Ti2Fe2RhCuAl2 (P-4m2)

This crystal was built from Ti2Fe2RhPtAl2 (P-4m2) by replacing Pt by Cu.

Our DFT code relaxed the cell in PBEsol, with our DFT code's soft PAW datasets, plane waves to 420 eV, Gaussian smearing of 0.1 eV. That geometry also served for the hybrid HSE06 (our DFT code). A copy was also relaxed with the machine-learned potential PET-OMat-S.

Computing times, on virtual CPUs of a shared AMD EPYC server
Method | k-points | One run
PBEsol (our DFT code) | 9×9×6 | 48 s on 1 CPU
r2SCAN (GPAW) | 9×9×6 | not given
HSE06 (our DFT code) | 7×7×5 | 66 s on 4 CPUs
PET-OMat-S | n/a | under 1 s on 1 CPU
PBEsol+DMFT (w2dynamics) | 10×10×8 | not given
One run is the wall time to compute the 8-atom cell from scratch, at fixed geometry with those k-points, plus any analysis of its bands, orbitals and charges, which differs between methods. DMFT's k-points and times are for primitive cells, which can have fewer atoms, and one run covers its bands and all the iterations of its loop.

The properties listed below are for a state with no moment on Fe. HSE06 tends to make a metal's bands too wide and its moments too large, so a GGA is often nearer to measurement. The density of states is a broadened average over interpolated bands, and can be 20% or more from the value at the Fermi level itself.

data_Ti2Fe2RhCuAl2
_symmetry_space_group_name_H-M 'P-4m2'
_symmetry_Int_Tables_number 115
_cell_length_a 4.149
_cell_length_b 4.149
_cell_length_c 5.897
_cell_angle_alpha 90
_cell_angle_beta 90
_cell_angle_gamma 90
loop_
_atom_site_label
_atom_site_fract_x
_atom_site_fract_y
_atom_site_fract_z
Al1 0.5 0 0.2551
Ti1 0 0.5 0.2507
Fe1 0 0 0
Fe2 0.5 0.5 0.5
Rh1 0.5 0.5 0
Cu1 0 0 0.5

At 0 K, PET-OMat-S finds no imaginary vibration in a supercell of 64 atoms.

Formation energy (eV/atom): PBEsol gives −0.563, PET-OMat-S gives −0.540
Volume per atom (Å³): PBEsol gives 12.69, PET-OMat-S gives 13.13
Bulk modulus (GPa): PET-OMat-S gives 167
Density of states at E_F (states/eV per atom): PBEsol gives 0.41, HSE06 gives 0.31

It has no band gap in PBEsol, and the states at the Fermi level are mainly Fe d and Ti d. It has none in HSE06 either. Dynamical mean-field theory (PBEsol+DMFT in w2dynamics; U = 6.6 eV and J = 0.82 eV on Fe d; U = 4.5 eV and J = 0.67 eV on Rh d; U = 3.7 eV and J = 0.57 eV on Ti d) describes the paramagnet at 600 K. Such results depend on U and J. The paramagnet is a Fermi liquid. It has a mass enhancement of 1.3 and no large unscreened d moment.